Relaxed structures: CuIn5

In CuIn5, every In atom was replaced by Mg, Tl or Pb. Each began in the structure of CuIn5, and the atoms and the lattice relaxed within its symmetry.

CuIn5 (P4/mmm), unstable to distortion according to a learned potential, relaxed in BEEF-vdW (VASP):
{"group": "P4/mmm", "cell": {"a": 3.327, "c": 13.76}, "sites": [["Cu", "1a", 0, 0, 0], ["In", "1d", 0.5, 0.5, 0.5], ["In", "2g", 0, 0, 0.313], ["In", "2h", 0.5, 0.5, 0.1247]]}

CuMg5 (P4/mmm), relaxed in PBEsol (our DFT code):
{"group": "P4/mmm", "cell": {"a": 3.176, "c": 11.888}, "sites": [["Cu", "1a", 0, 0, 0], ["Mg", "1d", 0.5, 0.5, 0.5], ["Mg", "2g", 0, 0, 0.3137], ["Mg", "2h", 0.5, 0.5, 0.1264]]}

CuMg5 (P4/mmm), relaxed in BEEF-vdW (VASP):
{"group": "P4/mmm", "cell": {"a": 3.229, "c": 11.847}, "sites": [["Cu", "1a", 0, 0, 0], ["Mg", "1d", 0.5, 0.5, 0.5], ["Mg", "2g", 0, 0, 0.3156], ["Mg", "2h", 0.5, 0.5, 0.1302]]}

CuTl5 (P4/mmm), unstable to distortion according to a learned potential, relaxed in PBEsol (our DFT code):
{"group": "P4/mmm", "cell": {"a": 3.327, "c": 13.581}, "sites": [["Cu", "1a", 0, 0, 0], ["Tl", "1d", 0.5, 0.5, 0.5], ["Tl", "2g", 0, 0, 0.3127], ["Tl", "2h", 0.5, 0.5, 0.1241]]}

CuTl5 (P4/mmm), unstable to distortion according to a learned potential, relaxed in BEEF-vdW (VASP):
{"group": "P4/mmm", "cell": {"a": 3.544, "c": 13.907}, "sites": [["Cu", "1a", 0, 0, 0], ["Tl", "1d", 0.5, 0.5, 0.5], ["Tl", "2g", 0, 0, 0.3121], ["Tl", "2h", 0.5, 0.5, 0.1241]]}

CuPb5 (P4/mmm), relaxed in r2SCAN (our DFT code):
{"group": "P4/mmm", "cell": {"a": 3.397, "c": 14.445}, "sites": [["Cu", "1a", 0, 0, 0], ["Pb", "1d", 0.5, 0.5, 0.5], ["Pb", "2g", 0, 0, 0.3149], ["Pb", "2h", 0.5, 0.5, 0.1199]]}

CuPb5 (P4/mmm), relaxed in PBEsol (our DFT code):
{"group": "P4/mmm", "cell": {"a": 3.37, "c": 14.13}, "sites": [["Cu", "1a", 0, 0, 0], ["Pb", "1d", 0.5, 0.5, 0.5], ["Pb", "2g", 0, 0, 0.3138], ["Pb", "2h", 0.5, 0.5, 0.1222]]}

CuPb5 (P4/mmm), relaxed in BEEF-vdW (VASP):
{"group": "P4/mmm", "cell": {"a": 3.496, "c": 14.537}, "sites": [["Cu", "1a", 0, 0, 0], ["Pb", "1d", 0.5, 0.5, 0.5], ["Pb", "2g", 0, 0, 0.3152], ["Pb", "2h", 0.5, 0.5, 0.1225]]}

CuTl5 (P4/mmm), held on the lattice of CuIn5, relaxed in r2SCAN (our DFT code):
{"group": "P4/mmm", "cell": {"a": 3.202, "c": 13.589}, "sites": [["Cu", "1a", 0, 0, 0], ["Tl", "1d", 0.5, 0.5, 0.5], ["Tl", "2g", 0, 0, 0.3134], ["Tl", "2h", 0.5, 0.5, 0.1255]]}

CuTl5 (P4/mmm), held on the lattice of CuIn5, relaxed in PBEsol (our DFT code):
{"group": "P4/mmm", "cell": {"a": 3.188, "c": 13.376}, "sites": [["Cu", "1a", 0, 0, 0], ["Tl", "1d", 0.5, 0.5, 0.5], ["Tl", "2g", 0, 0, 0.3139], ["Tl", "2h", 0.5, 0.5, 0.1269]]}

CuTl5 (P4/mmm), held on the lattice of CuIn5, relaxed in BEEF-vdW (VASP):
{"group": "P4/mmm", "cell": {"a": 3.328, "c": 13.763}, "sites": [["Cu", "1a", 0, 0, 0], ["Tl", "1d", 0.5, 0.5, 0.5], ["Tl", "2g", 0, 0, 0.3138], ["Tl", "2h", 0.5, 0.5, 0.127]]}
